Relaxed structures: AgInSe2

In AgInSe2, one Ag atom in 7 was replaced by Zn, Au or Hg. All runs used one cell of 28 atoms, in which the atoms and the lattice relaxed.

Zn substituting for Ag in AgInSe2 (R-3m), 1 in 7, relaxed in PBEsol:
{"group": "R-3", "cell": {"a": 10.429, "c": 19.249}, "sites": [["Ag", "18f", 0.0473, 0.238, 0.666], ["In", "3b", 0, 0, 0.5], ["In", "18f", 0.0484, 0.2373, 0.1662], ["Se", "6c", 0, 0, 0.2506], ["Se", "18f", 0.0487, 0.233, 0.9196], ["Se", "18f", 0.0498, 0.2395, 0.4171], ["Zn", "3a", 0, 0, 0]]}

Zn substituting for Ag in AgInSe2 (R-3m), 1 in 7, relaxed in HSE06:
{"group": "R-3", "cell": {"a": 10.488, "c": 19.794}, "sites": [["Ag", "18f", 0.0456, 0.2358, 0.6661], ["In", "3b", 0, 0, 0.5], ["In", "18f", 0.0492, 0.2369, 0.1654], ["Se", "6c", 0, 0, 0.2459], ["Se", "18f", 0.0491, 0.232, 0.9166], ["Se", "18f", 0.0502, 0.2402, 0.4217], ["Zn", "3a", 0, 0, 0]]}

Au substituting for Ag in AgInSe2 (R-3m), 1 in 7, relaxed in PBEsol:
{"group": "R-3", "cell": {"a": 10.438, "c": 19.272}, "sites": [["Ag", "18f", 0.047, 0.8093, 0.6666], ["Au", "3a", 0, 0, 0], ["In", "3b", 0, 0, 0.5], ["In", "18f", 0.0481, 0.8097, 0.1673], ["Se", "6c", 0, 0, 0.2517], ["Se", "18f", 0.0466, 0.8121, 0.9179], ["Se", "18f", 0.0474, 0.8094, 0.4163]]}

Au substituting for Ag in AgInSe2 (R-3m), 1 in 7, relaxed in HSE06:
{"group": "R-3", "cell": {"a": 10.462, "c": 20.044}, "sites": [["Ag", "18f", 0.0474, 0.8094, 0.6666], ["Au", "3a", 0, 0, 0], ["In", "3b", 0, 0, 0.5], ["In", "18f", 0.0471, 0.8091, 0.1671], ["Se", "6c", 0, 0, 0.2457], ["Se", "18f", 0.0469, 0.8118, 0.9121], ["Se", "18f", 0.0477, 0.8094, 0.4218]]}

Hg substituting for Ag in AgInSe2 (R-3m), 1 in 7, relaxed in PBEsol:
{"group": "R-3", "cell": {"a": 10.457, "c": 19.432}, "sites": [["Ag", "18f", 0.0451, 0.8095, 0.6665], ["Hg", "3a", 0, 0, 0], ["In", "3b", 0, 0, 0.5], ["In", "18f", 0.0513, 0.8128, 0.1656], ["Se", "6c", 0, 0, 0.2489], ["Se", "18f", 0.0474, 0.81, 0.4167], ["Se", "18f", 0.05, 0.806, 0.9161]]}

Hg substituting for Ag in AgInSe2 (R-3m), 1 in 7, relaxed in HSE06:
{"group": "R-3", "cell": {"a": 10.503, "c": 20.068}, "sites": [["Ag", "18f", 0.0437, 0.2334, 0.6664], ["Hg", "3a", 0, 0, 0], ["In", "3b", 0, 0, 0.5], ["In", "18f", 0.0506, 0.2382, 0.1657], ["Se", "6c", 0, 0, 0.2445], ["Se", "18f", 0.0478, 0.2378, 0.4215], ["Se", "18f", 0.0495, 0.2405, 0.9128]]}
